Relaxed structures: Ga3AlB4N8

One point defect at a time was put into Ga3AlB4N8: Ga-on-B antisite (site 2 of 3); N vacancy (site 5 of 6); Ga vacancy (site 1 of 2). The perfect cell has 32 atoms. Its lattice was held, and the atoms relaxed.

Ga3AlB4N8 (Cm), relaxed in r2SCAN+rVV10:
{"group": "Cm", "cell": {"a": 6.31, "b": 5.637, "c": 8.661, "beta": 101.55}, "sites": [["Al", "2a", 0.3343, 0, 0.5175], ["B", "2a", 0.2654, 0.5, 0.4768], ["B", "2a", 0.4736, 0, 0.0098], ["B", "4b", 0.3523, 0.2716, 0.2522], ["Ga", "2a", 0.0556, 0, 0.0398], ["Ga", "4b", 0.194, 0.2612, 0.773], ["N", "2a", 0.1478, 0.5, 0.6142], ["N", "2a", 0.1512, 0, 0.6526], ["N", "2a", 0.3661, 0.5, 0.1737], ["N", "2a", 0.3674, 0, 0.157], ["N", "4b", 0.2921, 0.2727, 0.3989], ["N", "4b", 0.493, 0.2195, 0.9201]]}

Ga3AlB4N8 (Cm), relaxed in rVV10:
{"group": "Cm", "cell": {"a": 6.466, "b": 5.695, "c": 8.78, "beta": 100.79}, "sites": [["Al", "2a", 0.3359, 0, 0.5165], ["B", "2a", 0.2635, 0.5, 0.475], ["B", "2a", 0.4702, 0, 0.0093], ["B", "4b", 0.352, 0.2726, 0.2525], ["Ga", "2a", 0.0546, 0, 0.0404], ["Ga", "4b", 0.191, 0.2625, 0.7722], ["N", "2a", 0.1457, 0.5, 0.6109], ["N", "2a", 0.1585, 0, 0.6536], ["N", "2a", 0.3665, 0, 0.1567], ["N", "2a", 0.3685, 0.5, 0.1764], ["N", "4b", 0.2945, 0.2734, 0.3994], ["N", "4b", 0.493, 0.2183, 0.9214]]}

A neutral Ga-on-B antisite (site 2 of 3) in Ga3AlB4N8 (Cm), 32-atom cell, relaxed in r2SCAN+rVV10:
32
Lattice="0 -5.6374 0 6.2593 0 0.7988 -2.4844 2.8187 8.2371" pbc="T T T"
B 0.164 -2.736 0.049
B 3.209 -0.017 0.527
Ga 2.752 -2.827 0.688
Ga 5.905 -0.036 1.049
N 0.877 -2.631 1.377
N 0.999 -0.117 1.458
N 4.018 -0.015 1.875
N 3.95 -2.845 2.063
B 1.101 -1.305 2.223
Ga 0.605 -4.242 2.439
B 4.126 -4.146 2.694
B 4.148 -1.55 2.719
N 1.594 -1.288 3.57
N 1.793 -4.348 3.795
N 4.896 -4.128 3.939
N 4.699 -1.548 4.012
B 1.88 -0.03 4.326
Al 1.499 -2.78 4.645
B 4.979 -2.795 4.713
Al 4.525 -0.02 5.023
N -0.464 -2.81 5.177
N -0.496 -0.005 5.517
N 2.675 -0.066 5.622
N 2.711 -2.805 5.962
Ga -0.721 -1.472 6.525
Ga -0.714 1.479 6.499
Ga 2.372 1.326 6.874
Ga 2.424 -1.358 6.985
N 0.632 1.566 7.934
N 0.618 -1.59 7.956
N 3.729 1.253 8.247
N 3.765 -1.212 8.39

A neutral Ga-on-B antisite (site 2 of 3) in Ga3AlB4N8 (Cm), 32-atom cell, relaxed in rVV10:
32
Lattice="0 -5.6952 0 6.4201 0 0.7691 -2.6047 2.8476 8.3742" pbc="T T T"
B 0.187 -2.762 0.046
B 3.35 -0.012 0.498
Ga 2.83 -2.85 0.686
Ga 6.066 -0.038 1.013
N 0.902 -2.655 1.388
N 0.948 -0.136 1.515
N 4.118 -0.007 1.868
N 4.043 -2.874 2.078
B 1.102 -1.326 2.26
Ga 0.616 -4.279 2.466
B 4.255 -4.181 2.691
B 4.252 -1.572 2.731
N 1.601 -1.308 3.618
N 1.743 -4.405 3.889
N 4.975 -4.165 3.966
N 4.784 -1.57 4.04
B 1.898 -0.039 4.373
Al 1.483 -2.805 4.705
B 5.088 -2.827 4.73
Al 4.609 -0.02 5.053
N -0.519 -2.836 5.233
N -0.581 -0.007 5.603
N 2.737 -0.071 5.656
N 2.685 -2.827 6.041
Ga -0.763 -1.492 6.622
Ga -0.749 1.501 6.592
Ga 2.418 1.328 6.947
Ga 2.469 -1.356 7.068
N 0.584 -1.609 8.082
N 0.603 1.593 8.059
N 3.783 1.259 8.345
N 3.812 -1.214 8.499

A neutral N vacancy (site 5 of 6) in Ga3AlB4N8 (Cm), 32-atom cell, spin-polarized, relaxed in r2SCAN+rVV10:
31
Lattice="0 -5.6374 0 6.2593 0 0.7988 -2.4844 2.8187 8.2371" pbc="T T T"
B 0.213 -2.819 0.088
B 3.443 0 0.49
Ga 2.899 -2.819 0.636
Ga 6.048 0 1.085
N 1.014 -2.819 1.451
N 1.036 0 1.614
N 4.142 0 1.869
N 4.117 -2.819 2.002
B 1.128 -4.331 2.292
B 1.128 -1.307 2.292
B 4.224 -4.12 2.683
B 4.224 -1.517 2.683
N 1.461 -4.35 3.653
N 1.461 -1.287 3.653
N 4.42 -4.093 4.072
N 4.42 -1.544 4.072
B 1.656 0 4.348
Al 1.437 -2.819 4.65
B 4.06 -2.819 4.697
Al 4.386 0 5.046
N -0.61 0 5.551
N 2.484 0 5.624
N 3.018 -2.819 5.788
Ga -0.608 -1.631 6.464
Ga -0.608 1.631 6.464
Ga 2.51 -1.365 6.926
Ga 2.51 1.365 6.926
N 0.794 -1.59 7.925
N 0.794 1.59 7.925
N 3.784 -1.228 8.373
N 3.784 1.228 8.373

A neutral N vacancy (site 5 of 6) in Ga3AlB4N8 (Cm), 32-atom cell, spin-polarized, relaxed in rVV10:
31
Lattice="0 -5.6952 0 6.4201 0 0.7691 -2.6047 2.8476 8.3742" pbc="T T T"
B 0.234 -2.848 0.089
B 3.565 0 0.473
Ga 2.996 -2.848 0.628
Ga 6.212 0 1.069
N 1.047 -2.848 1.463
N 1.052 0 1.648
N 4.247 0 1.872
N 4.221 -2.848 2.021
B 1.149 -4.38 2.32
B 1.149 -1.315 2.32
B 4.317 -4.157 2.703
B 4.317 -1.538 2.703
N 1.467 -4.4 3.696
N 1.467 -1.296 3.696
N 4.461 -4.131 4.108
N 4.461 -1.564 4.108
B 1.681 0 4.387
Al 1.453 -2.848 4.694
B 4.104 -2.848 4.74
Al 4.437 0 5.084
N -0.705 0 5.624
N 2.504 0 5.674
N 3.052 -2.848 5.842
Ga -0.647 -1.65 6.548
Ga -0.647 1.65 6.548
Ga 2.541 -1.375 7.011
Ga 2.541 1.375 7.011
N 0.785 -1.612 8.038
N 0.785 1.612 8.038
N 3.825 -1.234 8.485
N 3.825 1.234 8.485

A neutral Ga vacancy (site 1 of 2) in Ga3AlB4N8 (Cm), 32-atom cell, spin-polarized, relaxed in r2SCAN+rVV10:
31
Lattice="0 -5.6374 0 6.2593 0 0.7988 -2.4844 2.8187 8.2371" pbc="T T T"
B 0.319 -2.819 0.161
B 2.999 0 0.629
Ga 6.06 0 1.17
N 1.454 0 1.419
N 1.02 -2.819 1.482
N 4.099 0 1.874
N 4.073 -2.819 2.025
B 1.325 -4.239 2.202
B 1.325 -1.398 2.202
B 4.178 -4.164 2.619
B 4.178 -1.474 2.619
N 1.515 -4.355 3.591
N 1.515 -1.283 3.591
N 4.608 -4.089 3.976
N 4.608 -1.549 3.976
B 1.714 0 4.312
Al 1.191 -2.819 4.568
B 4.862 -2.819 4.652
Al 4.446 0 4.988
N -0.66 -2.819 5.185
N -0.523 0 5.457
N 2.567 0 5.619
N 2.314 -2.819 6.031
Ga -0.706 -1.434 6.546
Ga -0.706 1.434 6.546
Ga 2.369 -1.299 7.053
Ga 2.369 1.299 7.053
N 0.649 -1.638 7.915
N 0.649 1.638 7.915
N 3.813 -1.237 8.395
N 3.813 1.237 8.395

A neutral Ga vacancy (site 1 of 2) in Ga3AlB4N8 (Cm), 32-atom cell, spin-polarized, relaxed in rVV10:
31
Lattice="0 -5.6952 0 6.4201 0 0.7691 -2.6047 2.8476 8.3742" pbc="T T T"
B 0.298 -2.848 0.195
B 3.447 0 0.496
Ga 6.162 0 1.11
N 0.87 -2.848 1.564
N 1.044 0 1.64
N 4.171 0 1.842
N 4.093 -2.848 1.984
B 1.152 -4.332 2.295
B 1.152 -1.363 2.295
B 4.248 -4.156 2.612
B 4.248 -1.539 2.612
N 1.542 -4.402 3.671
N 1.542 -1.293 3.671
N 4.697 -4.126 3.985
N 4.697 -1.57 3.985
B 1.779 0 4.343
Al 1.296 -2.848 4.637
B 4.964 -2.848 4.672
Al 4.538 0 4.99
N -0.634 -2.848 5.237
N -0.637 0 5.564
N 2.637 0 5.644
N 2.494 -2.848 6.036
Ga -0.739 -1.457 6.697
Ga -0.739 1.457 6.697
Ga 2.46 -1.32 7.089
Ga 2.46 1.32 7.089
N 0.715 -1.644 8.024
N 0.715 1.644 8.024
N 3.888 -1.241 8.484
N 3.888 1.241 8.484
